Relaxed structures: TiW2NbO8

Biaxial strain was applied to TiW2NbO8 in the (010) plane. Positive strain is tensile. Indices refer to the conventional cell of the ordered crystal (P2/m). The atoms and the rest of the lattice relaxed, so that the only stress is the imposed one.

TiW2NbO8 (P2/m), +1% biaxial strain in the (010) plane, relaxed in PBEsol (VASP):
{"group": "P2/m", "cell": {"a": 4.918, "b": 2.775, "c": 9.832, "beta": 91.2}, "sites": [["Nb", "1f", 0, 0.5, 0.5], ["O", "2m", 0.1982, 0, 0.1028], ["O", "2m", 0.2289, 0, 0.6115], ["O", "2n", 0.2818, 0.5, 0.3508], ["O", "2n", 0.2969, 0.5, 0.8603], ["Ti", "1b", 0, 0.5, 0], ["W", "2m", 0.4946, 0, 0.2436]]}

TiW2NbO8 (P2/m), +2% biaxial strain in the (010) plane, relaxed in PBEsol (VASP):
{"group": "P2/m", "cell": {"a": 4.967, "b": 2.755, "c": 9.93, "beta": 91.2}, "sites": [["Nb", "1f", 0, 0.5, 0.5], ["O", "2m", 0.1999, 0, 0.1034], ["O", "2m", 0.2294, 0, 0.6119], ["O", "2n", 0.2818, 0.5, 0.3513], ["O", "2n", 0.2971, 0.5, 0.8597], ["Ti", "1b", 0, 0.5, 0], ["W", "2m", 0.4946, 0, 0.2441]]}

TiW2NbO8 (P2/m), +3% biaxial strain in the (010) plane, relaxed in PBEsol (VASP):
{"group": "P2/m", "cell": {"a": 5.015, "b": 2.738, "c": 10.027, "beta": 91.2}, "sites": [["Nb", "1f", 0, 0.5, 0.5], ["O", "2m", 0.2016, 0, 0.1041], ["O", "2m", 0.2298, 0, 0.6122], ["O", "2n", 0.282, 0.5, 0.3517], ["O", "2n", 0.2977, 0.5, 0.8589], ["Ti", "1b", 0, 0.5, 0], ["W", "2m", 0.4944, 0, 0.2447]]}

TiW2NbO8 (P2/m), +3% biaxial strain in the (010) plane, other dimensions held, relaxed in PBEsol (VASP):
{"group": "P2/m", "cell": {"a": 5.015, "b": 2.798, "c": 10.027, "beta": 91.2}, "sites": [["Nb", "1f", 0, 0.5, 0.5], ["O", "2m", 0.1991, 0, 0.1028], ["O", "2m", 0.2292, 0, 0.6115], ["O", "2n", 0.2828, 0.5, 0.3508], ["O", "2n", 0.3008, 0.5, 0.8576], ["Ti", "1b", 0, 0.5, 0], ["W", "2m", 0.4942, 0, 0.245]]}
